Relaxed structures: Hg2Mg2Se3Te

Biaxial strain was applied to Hg2Mg2Se3Te in the (100) plane. Positive strain is tensile. Indices refer to the conventional cell of the ordered crystal (P-4m2). The atoms and the rest of the lattice relaxed, so that the only stress is the imposed one.

Hg2Mg2Se3Te (P-4m2), relaxed in HSE06 (our DFT code):
{"group": "P-4m2", "cell": {"a": 4.39, "c": 12.138}, "sites": [["Hg", "2g", 0, 0.5, 0.6435], ["Mg", "2g", 0, 0.5, 0.1148], ["Se", "1a", 0, 0, 0], ["Se", "2f", 0.5, 0.5, 0.2286], ["Te", "1d", 0, 0, 0.5]]}

Hg2Mg2Se3Te (P-4m2), -1.6% biaxial strain in the (100) plane, relaxed in HSE06 (our DFT code):
{"group": "Pmm2", "cell": {"a": 4.32, "b": 4.456, "c": 11.943}, "sites": [["Hg", "1b", 0, 0.5, 0.6422], ["Hg", "1c", 0.5, 0, 0.3539], ["Mg", "1b", 0, 0.5, 0.1126], ["Mg", "1c", 0.5, 0, 0.8842], ["Se", "1a", 0, 0, 0.0017], ["Se", "1d", 0.5, 0.5, 0.2294], ["Se", "1d", 0.5, 0.5, 0.7742], ["Te", "1a", 0, 0, 0.5017]]}

Hg2Mg2Se3Te (P-4m2), -1.6% biaxial strain in the (100) plane, relaxed in PBEsol (VASP):
{"group": "Pmm2", "cell": {"a": 4.311, "b": 4.452, "c": 11.82}, "sites": [["Hg", "1b", 0, 0.5, 0.6421], ["Hg", "1c", 0.5, 0, 0.3537], ["Mg", "1b", 0, 0.5, 0.1124], ["Mg", "1c", 0.5, 0, 0.884], ["Se", "1a", 0, 0, 0.0019], ["Se", "1d", 0.5, 0.5, 0.2296], ["Se", "1d", 0.5, 0.5, 0.7744], ["Te", "1a", 0, 0, 0.5019]]}

Hg2Mg2Se3Te (P-4m2), -1.6% biaxial strain in the (100) plane, relaxed in r2SCAN (our DFT code):
{"group": "Pmm2", "cell": {"a": 4.319, "b": 4.459, "c": 11.944}, "sites": [["Hg", "1b", 0, 0.5, 0.6427], ["Hg", "1c", 0.5, 0, 0.3531], ["Mg", "1b", 0, 0.5, 0.1121], ["Mg", "1c", 0.5, 0, 0.8846], ["Se", "1a", 0, 0, 0.0019], ["Se", "1d", 0.5, 0.5, 0.2282], ["Se", "1d", 0.5, 0.5, 0.7757], ["Te", "1a", 0, 0, 0.5018]]}

Hg2Mg2Se3Te (P-4m2), -1.6% biaxial strain in the (100) plane, relaxed in LDA (our DFT code):
{"group": "Pmm2", "cell": {"a": 4.262, "b": 4.403, "c": 11.663}, "sites": [["Hg", "1b", 0, 0.5, 0.6421], ["Hg", "1c", 0.5, 0, 0.3535], ["Mg", "1b", 0, 0.5, 0.1126], ["Mg", "1c", 0.5, 0, 0.8837], ["Se", "1a", 0, 0, 0.002], ["Se", "1d", 0.5, 0.5, 0.23], ["Se", "1d", 0.5, 0.5, 0.7742], ["Te", "1a", 0, 0, 0.5019]]}

Hg2Mg2Se3Te (P-4m2), -0.8% biaxial strain in the (100) plane, relaxed in HSE06 (our DFT code):
{"group": "Pmm2", "cell": {"a": 4.355, "b": 4.422, "c": 12.04}, "sites": [["Hg", "1b", 0, 0.5, 0.6429], ["Hg", "1c", 0.5, 0, 0.3553], ["Mg", "1b", 0, 0.5, 0.1138], ["Mg", "1c", 0.5, 0, 0.8847], ["Se", "1a", 0, 0, 0.0008], ["Se", "1d", 0.5, 0.5, 0.229], ["Se", "1d", 0.5, 0.5, 0.7728], ["Te", "1a", 0, 0, 0.5008]]}

Hg2Mg2Se3Te (P-4m2), -0.8% biaxial strain in the (100) plane, relaxed in PBEsol (VASP):
{"group": "Pmm2", "cell": {"a": 4.346, "b": 4.416, "c": 11.916}, "sites": [["Hg", "1b", 0, 0.5, 0.6428], ["Hg", "1c", 0.5, 0, 0.3552], ["Mg", "1b", 0, 0.5, 0.1137], ["Mg", "1c", 0.5, 0, 0.8846], ["Se", "1a", 0, 0, 0.0009], ["Se", "1d", 0.5, 0.5, 0.2291], ["Se", "1d", 0.5, 0.5, 0.7728], ["Te", "1a", 0, 0, 0.5009]]}

Hg2Mg2Se3Te (P-4m2), -0.8% biaxial strain in the (100) plane, relaxed in r2SCAN (our DFT code):
{"group": "Pmm2", "cell": {"a": 4.354, "b": 4.423, "c": 12.041}, "sites": [["Hg", "1b", 0, 0.5, 0.6434], ["Hg", "1c", 0.5, 0, 0.3545], ["Mg", "1b", 0, 0.5, 0.1132], ["Mg", "1c", 0.5, 0, 0.8852], ["Se", "1a", 0, 0, 0.0009], ["Se", "1d", 0.5, 0.5, 0.2277], ["Se", "1d", 0.5, 0.5, 0.7742], ["Te", "1a", 0, 0, 0.5009]]}

Hg2Mg2Se3Te (P-4m2), -0.8% biaxial strain in the (100) plane, relaxed in LDA (our DFT code):
{"group": "Pmm2", "cell": {"a": 4.297, "b": 4.367, "c": 11.758}, "sites": [["Hg", "1b", 0, 0.5, 0.6429], ["Hg", "1c", 0.5, 0, 0.355], ["Mg", "1b", 0, 0.5, 0.1139], ["Mg", "1c", 0.5, 0, 0.8843], ["Se", "1a", 0, 0, 0.001], ["Se", "1d", 0.5, 0.5, 0.2295], ["Se", "1d", 0.5, 0.5, 0.7725], ["Te", "1a", 0, 0, 0.5009]]}

Hg2Mg2Se3Te (P-4m2), +0.8% biaxial strain in the (100) plane, relaxed in HSE06 (our DFT code):
{"group": "Pmm2", "cell": {"a": 4.359, "b": 4.425, "c": 12.234}, "sites": [["Hg", "1b", 0, 0.5, 0.6423], ["Hg", "1c", 0.5, 0, 0.356], ["Mg", "1b", 0, 0.5, 0.1143], ["Mg", "1c", 0.5, 0, 0.8843], ["Se", "1a", 0, 0, 0.0008], ["Se", "1d", 0.5, 0.5, 0.2298], ["Se", "1d", 0.5, 0.5, 0.7718], ["Te", "1a", 0, 0, 0.5008]]}

Hg2Mg2Se3Te (P-4m2), +0.8% biaxial strain in the (100) plane, relaxed in PBEsol (VASP):
{"group": "Pmm2", "cell": {"a": 4.348, "b": 4.416, "c": 12.108}, "sites": [["Hg", "1b", 0, 0.5, 0.6421], ["Hg", "1c", 0.5, 0, 0.3559], ["Mg", "1b", 0, 0.5, 0.1143], ["Mg", "1c", 0.5, 0, 0.8841], ["Se", "1a", 0, 0, 0.0008], ["Se", "1d", 0.5, 0.5, 0.2301], ["Se", "1d", 0.5, 0.5, 0.7717], ["Te", "1a", 0, 0, 0.5009]]}

Hg2Mg2Se3Te (P-4m2), +0.8% biaxial strain in the (100) plane, relaxed in r2SCAN (our DFT code):
{"group": "Pmm2", "cell": {"a": 4.357, "b": 4.425, "c": 12.235}, "sites": [["Hg", "1b", 0, 0.5, 0.6429], ["Hg", "1c", 0.5, 0, 0.3552], ["Mg", "1b", 0, 0.5, 0.1138], ["Mg", "1c", 0.5, 0, 0.8848], ["Se", "1a", 0, 0, 0.0008], ["Se", "1d", 0.5, 0.5, 0.2284], ["Se", "1d", 0.5, 0.5, 0.7733], ["Te", "1a", 0, 0, 0.5008]]}

Hg2Mg2Se3Te (P-4m2), +0.8% biaxial strain in the (100) plane, relaxed in LDA (our DFT code):
{"group": "Pmm2", "cell": {"a": 4.298, "b": 4.366, "c": 11.948}, "sites": [["Hg", "1b", 0, 0.5, 0.6422], ["Hg", "1c", 0.5, 0, 0.3558], ["Mg", "1b", 0, 0.5, 0.1146], ["Mg", "1c", 0.5, 0, 0.8839], ["Se", "1a", 0, 0, 0.0009], ["Se", "1d", 0.5, 0.5, 0.2305], ["Se", "1d", 0.5, 0.5, 0.7713], ["Te", "1a", 0, 0, 0.5009]]}

Hg2Mg2Se3Te (P-4m2), +1.6% biaxial strain in the (100) plane, relaxed in HSE06 (our DFT code):
{"group": "Pmm2", "cell": {"a": 4.329, "b": 4.46, "c": 12.331}, "sites": [["Hg", "1b", 0, 0.5, 0.6412], ["Hg", "1c", 0.5, 0, 0.3555], ["Mg", "1b", 0, 0.5, 0.1139], ["Mg", "1c", 0.5, 0, 0.8835], ["Se", "1a", 0, 0, 0.0014], ["Se", "1d", 0.5, 0.5, 0.2309], ["Se", "1d", 0.5, 0.5, 0.7721], ["Te", "1a", 0, 0, 0.5015]]}

Hg2Mg2Se3Te (P-4m2), +1.6% biaxial strain in the (100) plane, relaxed in PBEsol (VASP):
{"group": "Pmm2", "cell": {"a": 4.315, "b": 4.451, "c": 12.204}, "sites": [["Hg", "1b", 0, 0.5, 0.6409], ["Hg", "1c", 0.5, 0, 0.3554], ["Mg", "1b", 0, 0.5, 0.1139], ["Mg", "1c", 0.5, 0, 0.8832], ["Se", "1a", 0, 0, 0.0016], ["Se", "1d", 0.5, 0.5, 0.2313], ["Se", "1d", 0.5, 0.5, 0.772], ["Te", "1a", 0, 0, 0.5016]]}

Hg2Mg2Se3Te (P-4m2), +1.6% biaxial strain in the (100) plane, relaxed in r2SCAN (our DFT code):
{"group": "Pmm2", "cell": {"a": 4.326, "b": 4.46, "c": 12.332}, "sites": [["Hg", "1b", 0, 0.5, 0.6417], ["Hg", "1c", 0.5, 0, 0.3546], ["Mg", "1b", 0, 0.5, 0.1133], ["Mg", "1c", 0.5, 0, 0.884], ["Se", "1a", 0, 0, 0.0016], ["Se", "1d", 0.5, 0.5, 0.2296], ["Se", "1d", 0.5, 0.5, 0.7736], ["Te", "1a", 0, 0, 0.5015]]}

Hg2Mg2Se3Te (P-4m2), +1.6% biaxial strain in the (100) plane, relaxed in LDA (our DFT code):
{"group": "Pmm2", "cell": {"a": 4.265, "b": 4.401, "c": 12.043}, "sites": [["Hg", "1b", 0, 0.5, 0.6409], ["Hg", "1c", 0.5, 0, 0.3552], ["Mg", "1b", 0, 0.5, 0.1141], ["Mg", "1c", 0.5, 0, 0.8829], ["Se", "1a", 0, 0, 0.0017], ["Se", "1d", 0.5, 0.5, 0.2319], ["Se", "1d", 0.5, 0.5, 0.7717], ["Te", "1a", 0, 0, 0.5017]]}

Hg2Mg2Se3Te (P-4m2), +1.6% biaxial strain in the (100) plane, other dimensions held, relaxed in HSE06 (our DFT code):
{"group": "Pmm2", "cell": {"a": 4.39, "b": 4.46, "c": 12.331}, "sites": [["Hg", "1b", 0, 0.5, 0.6419], ["Hg", "1c", 0.5, 0, 0.3564], ["Mg", "1b", 0, 0.5, 0.1146], ["Mg", "1c", 0.5, 0, 0.8841], ["Se", "1a", 0, 0, 0.0007], ["Se", "1d", 0.5, 0.5, 0.2303], ["Se", "1d", 0.5, 0.5, 0.7712], ["Te", "1a", 0, 0, 0.5008]]}

Hg2Mg2Se3Te (P-4m2), +1.6% biaxial strain in the (100) plane, other dimensions held, relaxed in PBEsol (VASP):
{"group": "Pmm2", "cell": {"a": 4.381, "b": 4.451, "c": 12.204}, "sites": [["Hg", "1b", 0, 0.5, 0.6417], ["Hg", "1c", 0.5, 0, 0.3564], ["Mg", "1b", 0, 0.5, 0.1147], ["Mg", "1c", 0.5, 0, 0.8839], ["Se", "1a", 0, 0, 0.0008], ["Se", "1d", 0.5, 0.5, 0.2306], ["Se", "1d", 0.5, 0.5, 0.771], ["Te", "1a", 0, 0, 0.5008]]}

Hg2Mg2Se3Te (P-4m2), +1.6% biaxial strain in the (100) plane, other dimensions held, relaxed in r2SCAN (our DFT code):
{"group": "Pmm2", "cell": {"a": 4.39, "b": 4.46, "c": 12.332}, "sites": [["Hg", "1b", 0, 0.5, 0.6425], ["Hg", "1c", 0.5, 0, 0.3556], ["Mg", "1b", 0, 0.5, 0.114], ["Mg", "1c", 0.5, 0, 0.8846], ["Se", "1a", 0, 0, 0.0008], ["Se", "1d", 0.5, 0.5, 0.2289], ["Se", "1d", 0.5, 0.5, 0.7727], ["Te", "1a", 0, 0, 0.5008]]}

Hg2Mg2Se3Te (P-4m2), +1.6% biaxial strain in the (100) plane, other dimensions held, relaxed in LDA (our DFT code):
{"group": "Pmm2", "cell": {"a": 4.332, "b": 4.401, "c": 12.043}, "sites": [["Hg", "1b", 0, 0.5, 0.6417], ["Hg", "1c", 0.5, 0, 0.3564], ["Mg", "1b", 0, 0.5, 0.115], ["Mg", "1c", 0.5, 0, 0.8835], ["Se", "1a", 0, 0, 0.0008], ["Se", "1d", 0.5, 0.5, 0.2312], ["Se", "1d", 0.5, 0.5, 0.7705], ["Te", "1a", 0, 0, 0.5008]]}
